Tetragonal IrNi2MgB from first principles

This crystal was derived from IrNi2InB (P4/mmm) by replacing In by Mg.

How was it computed?
r2SCAN: meta-GGA DFT (our DFT code), gave the structure
HSE06: hybrid DFT (our DFT code), relaxed for itself
PBEsol: plane-wave DFT (our DFT code), relaxed for itself
PET-OMat-S: machine-learned potential, relaxed for itself

Computing times, on virtual CPUs of a shared AMD EPYC server
Method | k-points | One run
r2SCAN (our DFT code) | 9×9×9 | 37 s on 1 CPU
r2SCAN (VASP) | 9×9×9 | not given
PBEsol (our DFT code) | 9×9×9 | 27 s on 1 CPU
r2SCAN (our DFT code, second run) | 9×9×9 | 34 s on 1 CPU
OFR2 (VASP) | 9×9×9 | not given
HSE06 (our DFT code) | 7×7×7 | 54 s on 2 CPUs
HSEsol (our DFT code) | 7×7×7 | 40 s on 2 CPUs
PET-OMat-S | n/a | under 1 s on 1 CPU
PBEsol+DMFT (w2dynamics) | 16×16×14 | not given
One run is the wall time to compute the 5-atom cell from scratch, at fixed geometry with those k-points, plus any analysis of its bands, orbitals and charges, which differs between methods. DMFT's k-points and times are for primitive cells, which can have fewer atoms, and one run covers its bands and all the iterations of its loop.

The properties listed below are for a state with no moment on Ni. HSE06 tends to make a metal's bands too wide and its moments too large, so a GGA is often nearer to measurement. The density of states is a broadened average over interpolated bands, and can be 20% or more from the value at the Fermi level itself.

Where are the atoms?
The crystal is tetragonal (P4/mmm). Its primitive cell in fractional coordinates:
a, b, c = 3.866, 3.866, 4.026 Å; α, β, γ = 90°, 90°, 90°
B 0 0 0.5
Ni 0 0.5 0.5
Ni 0.5 0 0.5
Mg 0.5 0.5 0
Ir 0 0 0

What does the calculation predict?
Property | Method and value
Formation energy (eV/atom) | r2SCAN gives −0.329, HSE06 gives −0.393, PBEsol gives −0.318, PET-OMat-S gives −0.329
Volume per atom (Å³) | r2SCAN gives 12.03, HSE06 gives 12.00, PBEsol gives 11.95, PET-OMat-S gives 12.32
Bulk modulus (GPa) | HSE06 gives 187, PBEsol gives 190, PET-OMat-S gives 176
Density of states at E_F (states/eV per atom) | r2SCAN gives 0.17, HSE06 gives 0.11, PBEsol gives 0.21
Shear modulus (GPa) | HSE06 gives 91, PBEsol gives 94, PET-OMat-S gives 85
Debye temperature from elasticity (K) | HSE06 gives 449, PBEsol gives 455, PET-OMat-S gives 436

It has no band gap in r2SCAN, and the states at the Fermi level are mainly Ni d and Ir d. It has none in HSE06 or HSEsol either. Dynamical mean-field theory (PBEsol+DMFT in w2dynamics; U = 8.5 eV and J = 0.93 eV on Ni d) describes the paramagnet at 600 K. Such results depend on U and J. The paramagnet is a Fermi liquid. It has a mass enhancement of 1.3 and no large unscreened d moment.

What is known of its stability?
At 0 K, PBEsol finds no imaginary vibration in a supercell of 135 atoms.